Relaxed structures: FeIr3

One point defect at a time was put into FeIr3: Ir vacancy; O interstitial; N interstitial. The perfect cell has 32 atoms. Its lattice was held, and the atoms relaxed.

A neutral Ir vacancy in FeIr3 (Pm-3m), 32-atom cell, spin-polarized, relaxed in PBEsol (VASP) (doubtful):
{"group": "P4/mmm", "cell": {"a": 7.492, "c": 7.492}, "sites": [["Fe", "4j", 0.2508, 0.2508, 0], ["Fe", "4k", 0.2506, 0.2506, 0.5], ["Ir", "1b", 0, 0, 0.5], ["Ir", "1c", 0.5, 0.5, 0], ["Ir", "1d", 0.5, 0.5, 0.5], ["Ir", "2e", 0, 0.5, 0.5], ["Ir", "2f", 0, 0.5, 0], ["Ir", "8s", 0, 0.2472, 0.2472], ["Ir", "8t", 0.2502, 0.5, 0.2498]]}

A neutral N interstitial in FeIr3 (Pm-3m), 32-atom cell, spin-polarized, relaxed in PBEsol (VASP) (doubtful):
{"group": "P4/mmm", "cell": {"a": 7.492, "c": 7.492}, "sites": [["Fe", "2g", 0, 0, 0.2564], ["Fe", "2h", 0.5, 0.5, 0.2494], ["Fe", "4i", 0, 0.5, 0.2526], ["Ir", "4l", 0, 0.2676, 0], ["Ir", "4m", 0, 0.249, 0.5], ["Ir", "4n", 0.253, 0.5, 0], ["Ir", "4o", 0.2495, 0.5, 0.5], ["Ir", "8r", 0.2524, 0.2524, 0.2525], ["N", "1a", 0, 0, 0]]}
